Relaxed structures: GeSi2C2Sn

Films of GeSi2C2Sn with (010) faces were cut to different thicknesses. Each has the bulk's composition, and bare surfaces. Indices refer to the conventional cell of the ordered crystal (Cm). The in-plane lattice was held at the bulk's, and all atoms relaxed.

The (010) surface of GeSi2C2Sn (Cm), 3.5 Å film, relaxed in PBE (VASP):
12
Lattice="10.4609 -0.0002 0 -0.1599 5.0928 0 0 0 14.7408" pbc="T T F"
Ge 1.954 2.47 5.504
Sn 10.288 1.497 6.757
Si 3.561 1.424 7.016
C 8.362 2.391 6.999
C 5.216 2.143 7.137
Si 1.562 4.08 7.194
Si 6.872 1.533 7.547
C -0.094 4.69 7.603
Si 8.712 3.97 7.725
C 3.052 4.937 7.742
Sn 4.977 4.044 7.984
Ge 7.104 5.016 9.237

The (010) surface of GeSi2C2Sn (Cm), 5.2 Å film, relaxed in PBE (VASP):
18
Lattice="10.4609 -0.0002 0 -0.1599 5.0928 0 0 0 16.4816" pbc="T T F"
Ge 1.89 2.849 5.931
C 5.168 2.145 6.488
Sn 10.291 1.276 6.59
Si 6.882 1.723 6.747
C 8.497 2.526 6.675
Si 3.586 1.37 6.861
C 3.311 0.018 8.241
Si 8.837 3.523 8.241
Sn 4.826 3.579 8.241
Si 1.55 3.911 8.241
C 10.297 4.755 8.241
Ge 6.993 5 8.241
Si 3.586 1.37 9.621
Si 6.882 1.723 9.735
C 8.497 2.526 9.807
Sn 10.291 1.276 9.892
C 5.168 2.145 9.994
Ge 1.89 2.849 10.551

The (010) surface of GeSi2C2Sn (Cm), 7.0 Å film, relaxed in PBE (VASP):
24
Lattice="10.4609 -0.0002 0 -0.1599 5.0928 0 0 0 18.2225" pbc="T T F"
Ge 1.92 2.825 5.914
C 5.19 2.167 6.619
Sn 10.293 1.344 6.692
Si 6.904 1.667 6.733
C 8.492 2.498 6.799
Si 3.606 1.38 6.924
Si 1.584 4.066 8.137
Sn 4.842 3.637 8.202
Si 8.784 3.609 8.228
C 10.285 4.782 8.17
Ge 6.955 5.053 8.241
C 3.332 0.075 8.263
Si 3.634 1.063 9.995
Sn 10.152 1.09 10.02
Ge 1.805 2.507 9.981
C 8.482 2.621 9.96
Si 6.895 1.519 10.085
C 5.134 2.235 10.053
Si 8.757 3.926 11.298
C 3.182 5.044 11.424
Sn 4.983 3.891 11.53
Si 1.594 4.213 11.49
C -0.12 4.713 11.603
Ge 7.23 0.278 12.309
